Relaxed structures: SrBaTi2O6

In SrBaTi2O6, every Ti atom was replaced by Zr or Hf. Each began in the structure of SrBaTi2O6, and the atoms and the lattice relaxed within its symmetry.

SrBaTi2O6 (Amm2), relaxed in PBE (VASP):
{"group": "Amm2", "cell": {"a": 7.913, "b": 5.677, "c": 5.709}, "sites": [["Ba", "2b", 0.5, 0, 0.013], ["O", "2a", 0, 0, 0.537], ["O", "2b", 0.5, 0, 0.5286], ["O", "8f", 0.2424, 0.2464, 0.2827], ["Sr", "2a", 0, 0, 0.0043], ["Ti", "4c", 0.2454, 0, 0.5001]]}

SrBaTi2O6 (Amm2), relaxed in vdW-DF-cx (SIESTA):
{"group": "Amm2", "cell": {"a": 7.884, "b": 5.6, "c": 5.608}, "sites": [["Ba", "2b", 0.5, 0, 0.0175], ["O", "2a", 0, 0, 0.5299], ["O", "2b", 0.5, 0, 0.5251], ["O", "8f", 0.2422, 0.2488, 0.2775], ["Sr", "2a", 0, 0, 0.014], ["Ti", "4c", 0.2455, 0, 0.5088]]}

SrBaZr2O6 (Amm2), unstable to distortion according to a learned potential, relaxed in PBE (VASP):
{"group": "Amm2", "cell": {"a": 8.398, "b": 5.94, "c": 5.953}, "sites": [["Ba", "2b", 0.5, 0, 0.0164], ["O", "2a", 0, 0, 0.5345], ["O", "2b", 0.5, 0, 0.5252], ["O", "8f", 0.2443, 0.2472, 0.7763], ["Sr", "2a", 0, 0, 0.9969], ["Zr", "4c", 0.247, 0, 0.5179]]}

SrBaHf2O6 (P4/mmm), unstable to distortion according to a learned potential, relaxed in r2SCAN (our DFT code):
{"group": "P4/mmm", "cell": {"a": 4.148, "c": 8.294}, "sites": [["Ba", "1b", 0, 0, 0.5], ["Hf", "2h", 0.5, 0.5, 0.2467], ["O", "1c", 0.5, 0.5, 0], ["O", "1d", 0.5, 0.5, 0.5], ["O", "4i", 0, 0.5, 0.2435], ["Sr", "1a", 0, 0, 0]]}

SrBaHf2O6 (P4/mmm), unstable to distortion according to a learned potential, relaxed in vdW-DF-cx (SIESTA):
{"group": "P4/mmm", "cell": {"a": 4.145, "c": 8.289}, "sites": [["Ba", "1d", 0.5, 0.5, 0.5], ["Hf", "2g", 0, 0, 0.247], ["O", "1a", 0, 0, 0], ["O", "1b", 0, 0, 0.5], ["O", "4i", 0, 0.5, 0.2439], ["Sr", "1c", 0.5, 0.5, 0]]}

SrBaHf2O6 (Cmmm), held on the lattice of SrBaTi2O6, relaxed in PBE (VASP):
{"group": "Cmmm", "cell": {"a": 5.677, "b": 5.709, "c": 7.913}, "sites": [["Ba", "2c", 0, 0.5, 0.5], ["Hf", "4k", 0, 0, 0.2476], ["O", "2a", 0, 0, 0], ["O", "2d", 0, 0, 0.5], ["O", "8m", 0.25, 0.25, 0.243], ["Sr", "2b", 0, 0.5, 0]]}

SrBaHf2O6 (Cmmm), held on the lattice of SrBaTi2O6, relaxed in r2SCAN (our DFT code):
{"group": "Cmmm", "cell": {"a": 5.618, "b": 5.637, "c": 7.87}, "sites": [["Ba", "2c", 0, 0.5, 0.5], ["Hf", "4k", 0, 0, 0.2473], ["O", "2a", 0, 0, 0], ["O", "2d", 0, 0, 0.5], ["O", "8m", 0.25, 0.25, 0.2419], ["Sr", "2b", 0, 0.5, 0]]}

SrBaHf2O6 (Cmmm), held on the lattice of SrBaTi2O6, relaxed in vdW-DF-cx (SIESTA):
{"group": "Cmmm", "cell": {"a": 5.6, "b": 5.608, "c": 7.885}, "sites": [["Ba", "2c", 0, 0.5, 0.5], ["Hf", "4k", 0, 0, 0.2475], ["O", "2a", 0, 0, 0], ["O", "2d", 0, 0, 0.5], ["O", "8m", 0.25, 0.25, 0.242], ["Sr", "2b", 0, 0.5, 0]]}
